Relaxed structures: GaAl6PAs6

One point defect at a time was put into GaAl6PAs6: Al vacancy (site 2 of 6); Al vacancy (site 6 of 6); P-on-As antisite (site 6 of 6). The perfect cell has 28 atoms. Its lattice was held, and the atoms relaxed.

GaAl6PAs6 (P1), relaxed in PBEsol (VASP):
28
Lattice="-6.6224 1.9978 -0.0016 0 7.9911 0 1.2012 -3.9956 -11.9144" pbc="T T T"
Al 1.182 0 -11.911
Al 1.182 3.995 -11.911
As 0.586 -1.998 -10.617
As 0.586 1.998 -10.617
Al -1.828 -1.998 -10.137
Al -1.828 1.998 -10.137
P -2.402 0 -8.939
P -2.402 3.996 -8.939
Al -4.746 0 -8.523
Al -4.746 3.995 -8.523
As -5.405 1.998 -7.259
As -5.405 5.993 -7.259
Al -1.217 0 -6.874
Al -1.217 3.996 -6.874
As -1.806 1.998 -5.573
As -1.806 5.993 -5.573
Al -4.219 1.998 -5.111
Al -4.219 5.993 -5.111
As -4.816 3.995 -3.821
As -4.816 7.991 -3.821
Ga -0.61 1.998 -3.429
Ga -0.61 5.994 -3.429
As -1.215 0 -2.142
As -1.215 3.996 -2.142
Al -3.624 3.995 -1.676
Al -3.624 7.991 -1.676
As -4.216 1.998 -0.378
As -4.216 5.993 -0.378

A neutral Al vacancy (site 2 of 6) in GaAl6PAs6 (P1), 28-atom cell, relaxed in PBEsol (VASP):
27
Lattice="-6.6224 1.9978 -0.0016 0 7.9911 0 1.2012 -3.9956 -11.9144" pbc="T T T"
Al 1.177 -3.894 -11.771
Al 1.183 -0.042 -11.812
As 0.552 2.014 -10.633
As 0.629 -1.94 -10.29
Al -1.859 -1.92 -10.053
Al -1.867 1.95 -10.088
P -2.407 4.003 -8.955
P -2.565 0.021 -8.873
Al -4.747 3.976 -8.564
As -5.362 1.839 -7.49
As -5.393 6.037 -7.392
Al -1.183 -0.026 -6.966
Al -1.191 4.006 -6.902
As -1.77 1.972 -5.605
As -1.778 6.002 -5.559
Al -4.222 1.943 -5.251
Al -4.218 6.012 -5.209
As -4.809 3.969 -3.916
As -4.8 7.987 -3.843
Ga -0.6 1.997 -3.439
Ga -0.592 6 -3.379
As -1.193 0.035 -2.073
As -1.204 3.971 -2.099
Al -3.64 3.993 -1.71
Al -3.631 8.005 -1.659
As -4.215 2.022 -0.35
As -4.224 5.984 -0.378

A neutral Al vacancy (site 6 of 6) in GaAl6PAs6 (P1), 28-atom cell, relaxed in PBEsol (VASP):
27
Lattice="-6.6224 1.9978 -0.0016 0 7.9911 0 1.2012 -3.9956 -11.9144" pbc="T T T"
Al 1.168 -0.006 -11.912
Al 1.169 4.004 -11.881
As 0.527 -1.984 -10.593
As 0.565 1.987 -10.598
Al -1.852 1.952 -10.057
Al -1.898 -1.92 -10.029
P -2.444 3.991 -8.937
P -2.431 0.041 -8.758
Al -4.789 0.079 -8.473
Al -4.796 3.933 -8.46
As -5.389 6.004 -7.273
As -5.659 2.005 -7.15
Al -1.198 3.98 -6.909
As -1.704 1.86 -5.745
As -1.721 6.053 -5.678
Al -4.16 1.969 -5.203
Al -4.147 6.019 -5.148
As -4.752 3.984 -3.866
As -4.768 8.002 -3.819
Ga -0.583 1.977 -3.533
Ga -0.584 6.006 -3.499
As -1.183 0.004 -2.16
As -1.194 3.982 -2.197
Al -3.61 3.995 -1.678
Al -3.597 7.996 -1.646
As -4.213 5.981 -0.356
As -4.217 2.014 -0.348

A neutral P-on-As antisite (site 6 of 6) in GaAl6PAs6 (P1), 28-atom cell, relaxed in PBEsol (VASP):
28
Lattice="-6.6224 1.9978 -0.0016 0 7.9911 0 1.2012 -3.9956 -11.9144" pbc="T T T"
As 0.588 -2.011 -10.646
As 0.587 2.011 -10.633
Al -1.83 -2.001 -10.145
Al -1.825 2 -10.135
P -2.403 -0.003 -8.943
P -2.397 3.998 -8.925
Al -4.752 -0.007 -8.54
Al -4.748 4.002 -8.532
As -5.411 1.995 -7.274
As -5.408 5.995 -7.255
Al -1.225 -0.004 -6.872
Al -1.219 3.999 -6.848
As -1.807 1.989 -5.556
As -1.812 6.003 -5.542
Al -4.225 1.996 -5.118
Al -4.236 5.995 -5.097
As -4.83 3.985 -3.812
As -4.816 8.001 -3.804
Ga -0.626 1.954 -3.395
Ga -0.617 6.038 -3.387
P -1.21 0.001 -2.147
As -1.213 3.996 -2.141
Al -3.62 3.994 -1.67
Al -3.552 7.993 -1.691
As -4.218 1.984 -0.393
As -4.201 6.007 -0.386
Al -0.04 -0.006 -0.065
Al -0.011 4.002 -0.001
